Computed properties of Rh2CuGe (P4/mmm)

The starting structure is a calculated one from the Open Quantum Materials Database.

We optimised the atoms and lattice with plane-wave r2SCAN in our DFT code, keeping the symmetry. For comparison we relaxed it with the hybrid HSE06 (our DFT code), PBEsol (our DFT code) and the machine-learned potential PET-OMat-S.

Computing times, on virtual CPUs of a shared AMD EPYC server
Method | k-points | One run
r2SCAN (our DFT code) | 8×8×12 | 29 s on 1 CPU
r2SCAN (VASP) | 8×8×12 | not given
PBEsol (our DFT code) | 8×8×12 | 26 s on 1 CPU
MS-B86bl (VASP) | 8×8×12 | not given
r2SCAN+rVV10 (our DFT code) | 8×8×12 | 21 s on 1 CPU
HSE06 (our DFT code) | 7×7×10 | 63 s on 2 CPUs
PET-OMat-S | n/a | under 1 s on 1 CPU
PBEsol+DMFT (w2dynamics) | 20×14×14 | not given
One run is the wall time to compute the 4-atom cell from scratch, at fixed geometry with those k-points, plus any analysis of its bands, orbitals and charges, which differs between methods. DMFT's k-points and times are for primitive cells, which can have fewer atoms, and one run covers its bands and all the iterations of its loop.

HSE06 tends to make a metal's bands too wide and its moments too large, so a GGA is often nearer to measurement. The density of states is a broadened average over interpolated bands, and can be 20% or more from the value at the Fermi level itself.

The crystal is tetragonal (P4/mmm). Its primitive cell in JSON:
{"lattice_angstrom": [[4.2121, 0.0, 0.0], [0.0, 4.2121, 0.0], [0.0, 0.0, 2.9614]], "species": ["Cu", "Ge", "Rh", "Rh"], "fractional": [[0.0, 0.0, 0.0], [0.5, 0.5, 0.0], [0.0, 0.5, 0.5], [0.5, 0.0, 0.5]]}

Property | Method and value
Formation energy (eV/atom) | r2SCAN gives −0.303, HSE06 gives −0.462, PBEsol gives −0.317, PET-OMat-S gives −0.283
Volume per atom (Å³) | r2SCAN gives 13.14, HSE06 gives 13.07, PBEsol gives 12.99, PET-OMat-S gives 13.54
Bulk modulus (GPa) | PBEsol gives 226, PET-OMat-S gives 187
Density of states at E_F (states/eV per atom) | r2SCAN gives 0.63, HSE06 gives 0.35, PBEsol gives 0.67
Shear modulus (GPa) | PBEsol gives 71, PET-OMat-S gives 60
Debye temperature from elasticity (K) | PBEsol gives 364, PET-OMat-S gives 336

It has no band gap in r2SCAN, and the states at the Fermi level are mainly Rh d and Cu d. It has none in HSE06 either. Dynamical mean-field theory (PBEsol+DMFT in w2dynamics; U = 4.5 eV and J = 0.67 eV on Rh d) describes the paramagnet at 600 K. Such results depend on U and J. The paramagnet is a Fermi liquid. It has a mass enhancement of 1.1 and no large unscreened d moment.

At 0 K, r2SCAN finds no imaginary vibration at the zone centre, though PET-OMat-S finds it unstable, with imaginary vibration in a supercell of 64 atoms (down to 61i cm⁻¹).